Relaxed structures: Al2O3

Films of Al2O3 with (11-20) faces were cut to different thicknesses. Each has the bulk's composition, and bare surfaces. The in-plane lattice was held at the bulk's, and all atoms relaxed.

The (11-20) surface of Al2O3 (R-3), 4.8 Å film, relaxed in PBE (VASP):
20
Lattice="7.1971 0 0 -0.6615 5.2766 0 0 0 17.3033" pbc="T T F"
O -0.335 3.893 6.587
O 2.595 0.613 6.739
O 4.664 2.694 6.791
Al 6.373 2.35 7.398
Al 3.174 2.024 7.525
Al 5.278 4.42 7.46
Al 1.077 4.607 7.464
O 6.744 0.738 7.909
O 1.719 2.973 7.987
O 3.8 4.625 8.41
O 6.003 3.29 8.893
O 0.888 4.942 9.317
O 3.721 1.9 9.394
Al 0.094 0.614 9.778
Al 1.529 3.308 9.839
Al 4.526 3.495 9.844
Al 4.092 0.288 9.905
O 5.139 5.221 10.512
O 0.672 2.025 10.564
O 2.942 4.022 10.716

The (11-20) surface of Al2O3 (R-3), 7.3 Å film, relaxed in PBE (VASP):
30
Lattice="7.1971 0 0 -0.6615 5.2766 0 0 0 19.7281" pbc="T T F"
O 2.755 0.946 6.494
O -0.155 4.159 6.7
O 5.021 2.776 6.838
Al 1.469 0.21 7.361
Al 3.368 2.315 7.404
Al 5.291 4.469 7.432
Al -0.3 2.612 7.66
O 6.748 0.803 7.964
O 1.504 2.56 8.123
O 3.724 4.306 8.378
O 3.803 1.734 9.125
O 6.154 3.607 9.08
O 1.771 0.099 9.174
Al 1.987 2.033 9.811
Al 0 0 9.864
Al 3.599 0 9.864
Al 4.549 3.244 9.917
O 0.382 1.67 10.648
O 2.733 3.543 10.603
O 4.764 5.178 10.554
O 2.811 0.971 11.35
O 5.032 2.716 11.605
O -0.212 4.474 11.764
Al 6.835 2.664 12.068
Al 1.245 0.808 12.296
Al 3.168 2.962 12.324
Al 5.067 5.067 12.368
O 1.515 2.5 12.89
O 6.69 1.118 13.028
O 3.781 4.331 13.234

The (11-20) surface of Al2O3 (R-3), 9.7 Å film, relaxed in PBE (VASP):
40
Lattice="7.1971 0 0 -0.6615 5.2766 0 0 0 22.1529" pbc="T T F"
O 2.711 0.947 6.488
O -0.168 4.135 6.657
O 4.972 2.786 6.815
Al 1.45 0.172 7.35
Al 3.335 2.306 7.395
Al 5.286 4.466 7.419
Al -0.305 2.604 7.625
O 6.771 0.802 7.913
O 1.495 2.614 8.126
O 3.721 4.329 8.388
O 6.146 3.604 9.026
O 3.793 1.741 9.125
O 1.786 0.138 9.171
Al 1.928 2.061 9.803
Al 3.618 0.012 9.87
Al 4.54 3.263 9.859
Al -0.617 5.241 9.903
O 2.724 3.525 10.629
O 4.776 5.143 10.566
O 0.408 1.638 10.758
O 2.86 1 11.395
O -0.117 4.39 11.523
O 5.027 2.772 11.587
Al 1.339 0.577 12.35
Al 6.847 2.626 12.283
Al 3.224 2.674 12.25
Al 5.264 4.652 12.294
O 6.672 0.897 13.028
O 1.482 2.501 12.982
O 3.657 4.311 13.127
O 6.083 3.586 13.765
O 1.773 0.024 14.027
O 3.694 1.836 14.24
Al 3.573 0.034 14.528
Al 4.518 3.449 14.734
Al 7.13 0.333 14.757
Al 1.818 2.466 14.803
O 4.831 5.129 15.338
O 2.774 3.78 15.496
O 0.557 1.692 15.665
